Computed properties of PbZn4Se2Te3 (I4/mmm)

This crystal was derived from PbSn4Se2Te3 (I4/mmm; itself made from PbSn4Te5 by substitution) by replacing Sn by Zn.

Method
VASP relaxed the cell in r2SCAN, with PBE PAW potentials (Zn, Se, Te, Pb_d), a 500 eV cutoff, Gaussian smearing of 0.1 eV. A copy was also relaxed with PBEsol (VASP) and the machine-learned potential PET-OMat-S.

Computing times, on virtual CPUs of a shared Intel Xeon server
Method | k-points | One run
r2SCAN (VASP) | 7×7×7 | 2.8 min on 8 CPUs
PBEsol (VASP) | 7×7×7 | 5.5 min on 1 CPU
HSE06 (VASP) | 4×4×4 | 24 min on 16 CPUs
PET-OMat-S | n/a | under 1 s on 1 CPU
One run is the wall time to compute the 10-atom cell from scratch, at fixed geometry with those k-points, plus any analysis of its bands, orbitals and charges, which differs between methods.

A machine-learned potential finds that this structure, once disturbed, distorts and gains at least 176 meV per atom. The density of states is a broadened average over interpolated bands, and can be 20% or more from the value at the Fermi level itself.

Structure
data_PbZn4Se2Te3
_symmetry_space_group_name_H-M 'I4/mmm'
_symmetry_Int_Tables_number 139
_cell_length_a 4.182
_cell_length_b 4.182
_cell_length_c 27.858
_cell_angle_alpha 90
_cell_angle_beta 90
_cell_angle_gamma 90
loop_
_atom_site_label
_atom_site_fract_x
_atom_site_fract_y
_atom_site_fract_z
Se1 0 0 0.105
Zn1 0 0 0.3957
Zn2 0 0 0.1963
Te1 0 0 0.5
Te2 0 0 0.2996
Pb1 0 0 0

Stability
At 0 K, PET-OMat-S finds it unstable, with imaginary vibration at the zone centre (down to 113i cm⁻¹).

Properties
Property | Method and value
Formation energy (eV/atom) | r2SCAN gives −0.264, PBEsol gives −0.169, PET-OMat-S gives −0.198
Volume per atom (Å³) | r2SCAN gives 24.36, PBEsol gives 23.53, PET-OMat-S gives 25.26
Density of states at E_F (states/eV per atom) | r2SCAN gives 0.27, PBEsol gives 0.34

It has no band gap in r2SCAN.